Relaxed structures: K2AuMnBr6

In K2AuMnBr6, one K atom in 6 was replaced by Cs or Pb. All runs used one cell of 30 atoms, in which the atoms and the lattice relaxed.

K2AuMnBr6 (P-1), spin-polarized, relaxed in PBEsol:
{"group": "P-1", "cell": {"a": 7.001, "b": 7.007, "c": 7.957, "alpha": 94.14, "beta": 113.32, "gamma": 117.9}, "sites": [["Au", "1g", 0, 0.5, 0.5], ["Br", "2i", 0.0275, 0.2877, 0.8437], ["Br", "2i", 0.0987, 0.2637, 0.3594], ["Br", "2i", 0.444, 0.1827, 0.1558], ["K", "2i", 0.4946, 0.2702, 0.7637], ["Mn", "1a", 0, 0, 0]]}

K2AuMnBr6 (P-1), spin-polarized, relaxed in r2SCAN:
{"group": "P-1", "cell": {"a": 7.088, "b": 7.088, "c": 8.136, "alpha": 113.16, "beta": 94.17, "gamma": 117.68}, "sites": [["Au", "1f", 0.5, 0, 0.5], ["Br", "2i", 0.1805, 0.4419, 0.1526], ["Br", "2i", 0.2645, 0.0992, 0.3635], ["Br", "2i", 0.2896, 0.0281, 0.8477], ["K", "2i", 0.2717, 0.4925, 0.7645], ["Mn", "1a", 0, 0, 0]]}

K2AuMnBr6 (P-1), spin-polarized, relaxed in HSE06:
{"group": "P-1", "cell": {"a": 7.137, "b": 7.137, "c": 8.393, "alpha": 94.56, "beta": 112.36, "gamma": 117.31}, "sites": [["Au", "1g", 0, 0.5, 0.5], ["Br", "2i", 0.0314, 0.2896, 0.8583], ["Br", "2i", 0.1025, 0.268, 0.3705], ["Br", "2i", 0.431, 0.1726, 0.1415], ["K", "2i", 0.4887, 0.2766, 0.7646], ["Mn", "1a", 0, 0, 0]]}

Cs substituting for K in K2AuMnBr6 (P-1), 1 in 6, spin-polarized, relaxed in PBEsol:
30
Lattice="3.935 -2.3523 6.9469 -6.4703 3.9504 6.8873 -10.8344 -6.1455 0.0148" pbc="T T T"
Br -8.772 -5.413 1.163
K -3.383 -2.194 1.652
Br -12.237 -5.254 2.313
Au -6.992 -4.178 3.486
Br -1.9 -3.206 4.448
Br -8.855 -2.944 4.433
Cs 0.316 -0.173 5.086
K -6.853 -0.025 5.283
Br -12.25 -3.011 5.835
Br -3.409 -0.159 5.846
Br -10.54 -0.076 5.84
Br -7.017 -6.4 5.861
Br -5.218 -3.034 5.872
Mn -10.25 -2.21 6.928
Mn -6.392 3.903 6.896
Mn -3.193 -2.293 6.958
Br -2.95 -4.449 8.02
Br -9.961 -4.332 8.043
Br -8.229 -1.417 7.988
Br -1.168 -1.564 8.052
Br -6.16 1.799 8.064
K -13.518 -4.473 8.566
K -6.52 -4.482 8.579
Br -4.48 -1.453 9.438
Br -11.59 -1.443 9.42
Au 0.683 -0.366 10.355
Au -6.421 -0.345 10.384
Br -1.198 0.749 11.384
K -10.028 -2.37 12.208
Br -4.46 0.721 12.763

Cs substituting for K in K2AuMnBr6 (P-1), 1 in 6, spin-polarized, relaxed in r2SCAN:
30
Lattice="3.9943 -2.3883 7.1201 -6.5458 3.9976 7.042 -10.9916 -6.2545 0.0066" pbc="T T T"
Br -8.893 -5.522 1.183
K -3.428 -2.244 1.686
Br -12.437 -5.349 2.373
Au -7.087 -4.252 3.567
Br -1.925 -3.277 4.524
Br -8.964 -3 4.499
Cs 0.341 -0.186 5.168
K -6.954 -0.026 5.409
Br -7.112 -6.515 6.046
Br -12.421 -3.066 5.988
Br -5.297 -3.08 6.035
Br -3.463 -0.171 6.003
Br -10.692 -0.094 5.995
Mn -10.386 -2.261 7.08
Mn -3.233 -2.339 7.112
Mn -6.464 3.948 7.074
Br -8.336 -1.458 8.142
Br -2.988 -4.523 8.183
Br -10.082 -4.416 8.188
Br -1.173 -1.606 8.201
Br -6.22 1.81 8.24
K -13.672 -4.587 8.747
K -6.594 -4.559 8.78
Br -11.745 -1.479 9.667
Br -4.54 -1.481 9.69
Au -6.497 -0.368 10.63
Au 0.693 -0.372 10.595
Br -1.188 0.758 11.634
K -10.172 -2.425 12.503
Br -4.499 0.717 13.103

Cs substituting for K in K2AuMnBr6 (P-1), 1 in 6, spin-polarized, relaxed in HSE06:
30
Lattice="4.0242 -2.4022 7.4881 -6.5288 3.9906 7.3591 -11.0616 -6.355 -0.0213" pbc="T T T"
Br -8.964 -5.627 1.098
K -3.343 -2.31 1.748
Br -12.493 -5.461 2.529
Au -7.112 -4.322 3.691
Br -8.975 -3.076 4.617
Br -1.913 -3.339 4.659
Cs 0.292 -0.156 5.47
K -7.042 -0.052 5.648
Br -7.186 -6.631 6.408
Br -12.451 -3.122 6.363
Br -5.305 -3.12 6.434
Br -10.725 -0.163 6.359
Br -3.481 -0.221 6.412
Mn -10.432 -2.315 7.443
Mn -6.455 3.946 7.379
Mn -3.269 -2.369 7.523
Br -8.359 -1.532 8.436
Br -2.985 -4.571 8.508
Br -10.082 -4.486 8.475
Br -1.166 -1.675 8.522
Br -6.196 1.804 8.492
K -13.648 -4.734 9.139
K -6.539 -4.726 9.188
Br -11.77 -1.585 10.147
Br -4.507 -1.518 10.189
Au -6.484 -0.429 11.083
Au 0.728 -0.388 11.102
Br -1.145 0.739 12.135
K -10.225 -2.436 13.086
Br -4.466 0.728 13.808

Pb substituting for K in K2AuMnBr6 (P-1), 1 in 6, spin-polarized, relaxed in PBEsol (doubtful: the result may have an error that comes from the set-up or the analysis):
30
Lattice="3.958 -2.387 7.0468 -6.2928 3.9361 6.858 -10.6438 -6.1222 -0.0734" pbc="T T T"
Br -8.679 -5.251 0.842
K -3.168 -2.238 1.562
Br -1.28 0.632 2.66
Au -6.937 -4.353 3.397
Au -13.75 -4.138 3.423
Br -8.935 -3.376 4.36
Br -1.598 -2.941 4.434
K -6.777 -0.23 5.222
Pb -10.839 -5.819 5.54
Br -10.209 -0.172 5.73
Br -7.247 -6.396 5.823
Br -4.979 -3.108 5.813
Br -12.065 -3.133 5.987
Br -3.185 -0.077 5.984
Mn -2.957 -2.348 7.011
Mn -9.992 -2.226 7.041
Br -6.002 1.762 7.793
Br -0.774 -1.558 7.94
Br -9.648 -4.505 7.974
Br -2.638 -4.506 8.138
Br -7.883 -1.523 8.063
K -6.203 -4.602 8.496
K -2.92 1.867 8.888
Br -4.223 -1.603 9.422
Br -11.18 -1.388 9.38
Au -6.072 -0.297 10.327
Br -11.538 -5.029 11.251
K -9.57 -2.154 12.162
Br -4.294 0.601 12.612
Mn -2.281 1.476 13.628

Pb substituting for K in K2AuMnBr6 (P-1), 1 in 6, spin-polarized, relaxed in r2SCAN (doubtful: the result may have an error that comes from the set-up or the analysis):
30
Lattice="3.9521 -2.3812 7.1174 -6.3902 4.0445 7.0267 -10.8009 -6.3228 -0.0499" pbc="T T T"
Br -8.809 -5.454 0.846
K -3.192 -2.281 1.557
Br -1.306 0.673 2.752
Au -7.058 -4.431 3.452
Au -3.18 1.982 3.587
Br -9.043 -3.407 4.427
Br -1.782 -3.238 4.467
K -6.952 -0.225 5.386
Pb -10.914 -5.817 5.696
Br -7.396 -6.526 5.876
Br -10.369 -0.167 5.933
Br -5.106 -3.134 5.966
Br -3.259 -0.122 5.994
Br -12.275 -3.246 6.17
Mn -3.021 -2.358 7.07
Mn -10.183 -2.236 7.332
Br -6.166 1.833 7.923
Br -0.834 -1.569 7.988
Br -9.767 -4.634 8.175
Br -2.748 -4.518 8.254
Br -7.961 -1.579 8.309
K -6.357 -4.737 8.599
K -3.061 1.889 9.01
Br -11.396 -1.43 9.644
Br -4.217 -1.412 9.591
Au -6.2 -0.298 10.536
Br -11.819 -5.247 11.427
K -9.731 -2.216 12.432
Br -4.478 0.764 12.765
Mn -2.399 1.591 13.811

Pb substituting for K in K2AuMnBr6 (P-1), 1 in 6, spin-polarized, relaxed in HSE06 (doubtful: the result may have an error that comes from the set-up or the analysis):
30
Lattice="4.0683 -2.3509 7.5772 -6.3416 4.1612 7.3996 -10.8952 -6.4505 -0.2468" pbc="T T T"
Br -8.967 -5.459 0.504
K -3.107 -2.435 1.584
Br -1.423 0.729 3.127
Au -7.153 -4.609 3.444
Au -14.125 -4.306 3.644
Br -9.147 -3.59 4.363
Br -1.626 -3.335 4.451
Pb -10.995 -5.718 5.794
K -7.031 -0.138 5.769
Br -7.527 -6.675 6.14
Br -12.339 -3.213 6.315
Br -10.391 -0.104 6.287
Br -4.928 -3.075 6.476
Br -3.138 -0.126 6.549
Mn -2.956 -2.291 7.68
Mn -10.281 -2.199 7.716
Br -5.944 2.043 8.243
Br -0.685 -1.701 8.303
Br -9.967 -4.739 8.378
Br -7.93 -1.708 8.565
Br -2.679 -4.48 8.684
K -6.562 -4.88 8.913
K -2.784 1.945 9.427
Br -11.395 -1.419 10.096
Br -3.913 -1.281 10.181
Au -5.989 -0.24 10.947
Br -11.778 -5.082 11.897
K -9.521 -1.949 13.011
Br -4.22 0.77 13.632
Mn -2.198 1.741 14.532
